Computed properties of SrHfPd2 (P4/mmm)

This crystal was derived from MgHfPd2 (P4/mmm) by replacing Mg by Sr.

Structure relaxed by PBEsol in our DFT code. Relaxed separately: the hybrid HSE06 (our DFT code).

Computing times, on virtual CPUs of a shared Intel Xeon server
Method | k-points | One run
PBEsol (our DFT code) | 12×12×6 | 1.8 min on 1 CPU
r2SCAN (our DFT code) | 12×12×6 | 2.9 min on 1 CPU
OFR2 (VASP) | 12×12×6 | not given
HSE06 (our DFT code) | 10×10×5 | 2 min on 6 CPUs
HSEsol (our DFT code) | 10×10×5 | 2.2 min on 6 CPUs
PBEsol+DMFT (w2dynamics) | 14×14×6 | not given
One run is the wall time to compute the 4-atom cell from scratch, at fixed geometry with those k-points, plus any analysis of its bands, orbitals and charges, which differs between methods. DMFT's k-points and times are for primitive cells, which can have fewer atoms, and one run covers its bands and all the iterations of its loop.

The plasma energy is the unscreened one, from the bands' slopes on the Fermi surface, which was sampled on a fine grid of its own, and not on the k-mesh. It is not the plasmon's energy, which is shifted by transitions between bands. Among metals that have been measured, Drude fits to optical data mostly come within 10% of such values for simple and noble metals. They are up to about 40% lower for transition metals and their compounds, and lower still for strongly correlated ones. The mean over directions is a root mean square. Spin-orbit coupling can matter with Hf: in tests on metals with 5d elements, it lowered the plasma energy by 5% typically and 17% at most. The resistivity is only the part that phonons cause in a perfect, ordered crystal, by the Boltzmann equation with harmonic phonons and no thermal expansion. In tests, half of 74 compounds measured 1.1 to 2 times r2SCAN's value, or 1.2 to 2.1 times PBEsol's, in part from their defects. A quarter measured more, carbides often several times as much, and a few about a third less than was computed. Spin-orbit coupling is left out, and can matter with Hf: in tests with Ta, W, Re, Ir and Pt, leaving it out put the resistivity 4 to 36% low. The mean over directions is the inverse of the mean conductivity, and is near a polycrystal's value. HSE06 tends to make a metal's bands too wide and its moments too large, so a GGA is often nearer to measurement.

Formation energy (eV/atom): PBEsol gives −0.607, HSE06 gives −0.711
Volume per atom (Å³): PBEsol gives 21.13, HSE06 gives 22.00
Resistivity from phonons at 300 K (mean over directions), in μΩ cm: PBEsol gives 15.1
Drude plasma energy (mean over directions), in eV: PBEsol gives 4.43

It has no band gap in PBEsol. It has none in HSE06 or HSEsol either. Dynamical mean-field theory (PBEsol+DMFT in w2dynamics; U = 5.1 eV and J = 0.7 eV on Pd d) describes the paramagnet at 600 K. Such results depend on U and J. The paramagnet is a Fermi liquid. It has a mass enhancement of 1.0 and no large unscreened d moment.

At 0 K, PBEsol finds no imaginary vibration in a supercell of 128 atoms.

The crystal is tetragonal (P4/mmm). Its primitive cell in extended XYZ format, in Å:
4
Lattice="3.3854 0 0 0 3.3854 0 0 0 7.3737" pbc="T T T"
Sr 0 0 0
Pd 1.693 1.693 2.269
Pd 1.693 1.693 5.105
Hf 0 0 3.687